Relaxed structures: ScInN2

Films of ScInN2 with (010) faces were cut to different thicknesses. Each has the bulk's composition, and bare surfaces. Indices refer to the conventional cell of the ordered crystal (Pmc21). On the hexagonal axes of the simpler crystal in which Sc and In aren't told apart, (010) is of the type {10-10}. The in-plane lattice was held at the bulk's, and all atoms relaxed.

ScInN2 (Pmc21), relaxed in HSE06:
{"group": "Pmc2_1", "cell": {"a": 3.541, "b": 6.097, "c": 5.5}, "sites": [["In", "2a", 0, 0.3297, 0.0038], ["N", "2a", 0, 0.3299, 0.6083], ["N", "2b", 0.5, 0.1567, 0.123], ["Sc", "2b", 0.5, 0.1701, 0.505]]}

The (010) surface of ScInN2 (Pmc21), 6.1 Å film, relaxed in HSE06:
8
Lattice="5.4992 0 0 0 3.541 0 0 0 17.0235" pbc="T T F"
N 0.643 0 6.555
In 2.655 0 6.83
Sc 0.049 1.77 7.338
N 3.471 1.77 7.577
N 0.721 1.77 9.446
Sc 2.799 1.77 9.686
In 5.405 0 10.193
N 3.393 0 10.469

The (010) surface of ScInN2 (Pmc21), 6.1 Å film, relaxed in PBEsol:
8
Lattice="5.4692 0 0 0 3.5369 0 0 0 17.0235" pbc="T T F"
N 0.629 0 6.54
In 2.641 0 6.84
Sc 0.054 1.768 7.339
N 3.457 1.768 7.601
N 0.723 1.768 9.422
Sc 2.789 1.768 9.684
In 5.376 0 10.183
N 3.363 0 10.484

The (010) surface of ScInN2 (Pmc21), 6.1 Å film, relaxed in r2SCAN:
8
Lattice="5.5013 0 0 0 3.5478 0 0 0 17.0235" pbc="T T F"
N 0.639 0 6.544
In 2.661 0 6.809
Sc 0.051 1.774 7.338
N 3.471 1.774 7.581
N 0.72 1.774 9.443
Sc 2.802 1.774 9.685
In 5.412 0 10.214
N 3.389 0 10.479

The (010) surface of ScInN2 (Pmc21), 12.2 Å film, relaxed in HSE06:
16
Lattice="5.4992 0 0 0 3.541 0 0 0 23.1179" pbc="T T F"
N 0.619 0 6.564
In 2.632 0 6.761
Sc 0.048 1.77 7.403
N 3.443 1.77 7.556
N 0.703 1.77 9.465
Sc 2.783 1.77 9.595
In 0.047 0 10.491
N 3.363 0 10.531
N 0.613 0 12.587
In 2.797 0 12.626
Sc 0.034 1.77 13.523
N 3.453 1.77 13.653
N 0.694 1.77 15.562
Sc 2.798 1.77 15.714
In 5.382 0 16.356
N 3.368 0 16.554

The (010) surface of ScInN2 (Pmc21), 12.2 Å film, relaxed in PBEsol:
16
Lattice="5.4692 0 0 0 3.5369 0 0 0 23.1179" pbc="T T F"
N 0.604 0 6.555
In 2.62 0 6.769
Sc 0.053 1.768 7.405
N 3.43 1.768 7.575
N 0.7 1.768 9.452
Sc 2.772 1.768 9.597
In 0.05 0 10.487
N 3.336 0 10.534
N 0.601 0 12.584
In 2.784 0 12.631
Sc 0.038 1.768 13.521
N 3.434 1.768 13.666
N 0.696 1.768 15.543
Sc 2.787 1.768 15.712
In 5.355 0 16.348
N 3.338 0 16.563

The (010) surface of ScInN2 (Pmc21), 12.2 Å film, relaxed in r2SCAN:
16
Lattice="5.5013 0 0 0 3.5478 0 0 0 23.1179" pbc="T T F"
N 0.617 0 6.544
In 2.641 0 6.732
Sc 0.051 1.774 7.39
N 3.446 1.774 7.547
N 0.7 1.774 9.453
Sc 2.784 1.774 9.585
In 0.045 0 10.488
N 3.357 0 10.528
N 0.607 0 12.59
In 2.796 0 12.63
Sc 0.034 1.774 13.533
N 3.451 1.774 13.664
N 0.696 1.774 15.571
Sc 2.802 1.774 15.728
In 5.392 0 16.386
N 3.368 0 16.574

The (010) surface of ScInN2 (Pmc21), 18.3 Å film, relaxed in HSE06:
24
Lattice="5.4992 0 0 0 3.541 0 0 0 29.2122" pbc="T T F"
N 0.613 0 6.565
In 2.627 0 6.757
Sc 0.043 1.77 7.406
N 3.437 1.77 7.553
N 0.698 1.77 9.466
Sc 2.777 1.77 9.589
In 0.044 0 10.501
N 3.358 0 10.528
N 0.606 0 12.592
In 2.779 0 12.608
Sc 0.039 1.77 13.563
N 3.437 1.77 13.654
N 0.688 1.77 15.558
Sc 2.788 1.77 15.649
In 0.029 0 16.604
N 3.355 0 16.62
N 0.608 0 18.684
In 2.794 0 18.711
Sc 0.027 1.77 19.623
N 3.447 1.77 19.746
N 0.688 1.77 21.659
Sc 2.793 1.77 21.807
In 5.376 0 22.455
N 3.363 0 22.648

The (010) surface of ScInN2 (Pmc21), 18.3 Å film, relaxed in PBEsol:
24
Lattice="5.4692 0 0 0 3.5369 0 0 0 29.2122" pbc="T T F"
N 0.598 0 6.556
In 2.615 0 6.766
Sc 0.048 1.768 7.408
N 3.425 1.768 7.572
N 0.694 1.768 9.455
Sc 2.766 1.768 9.592
In 0.047 0 10.498
N 3.331 0 10.532
N 0.592 0 12.591
In 2.767 0 12.614
Sc 0.042 1.768 13.56
N 3.42 1.768 13.666
N 0.686 1.768 15.547
Sc 2.777 1.768 15.652
In 0.032 0 16.598
N 3.327 0 16.621
N 0.596 0 18.681
In 2.782 0 18.715
Sc 0.031 1.768 19.62
N 3.429 1.768 19.758
N 0.691 1.768 21.64
Sc 2.783 1.768 21.804
In 5.349 0 22.446
N 3.332 0 22.656

The (010) surface of ScInN2 (Pmc21), 18.3 Å film, relaxed in r2SCAN:
24
Lattice="5.5013 0 0 0 3.5478 0 0 0 29.2122" pbc="T T F"
N 0.612 0 6.533
In 2.636 0 6.717
Sc 0.048 1.774 7.381
N 3.442 1.774 7.533
N 0.696 1.774 9.444
Sc 2.779 1.774 9.569
In 0.044 0 10.487
N 3.354 0 10.514
N 0.6 0 12.584
In 2.78 0 12.601
Sc 0.039 1.774 13.56
N 3.437 1.774 13.654
N 0.686 1.774 15.559
Sc 2.79 1.774 15.653
In 0.029 0 16.611
N 3.351 0 16.628
N 0.603 0 18.699
In 2.794 0 18.725
Sc 0.028 1.774 19.643
N 3.446 1.774 19.768
N 0.691 1.774 21.679
Sc 2.798 1.774 21.831
In 5.387 0 22.495
N 3.363 0 22.679
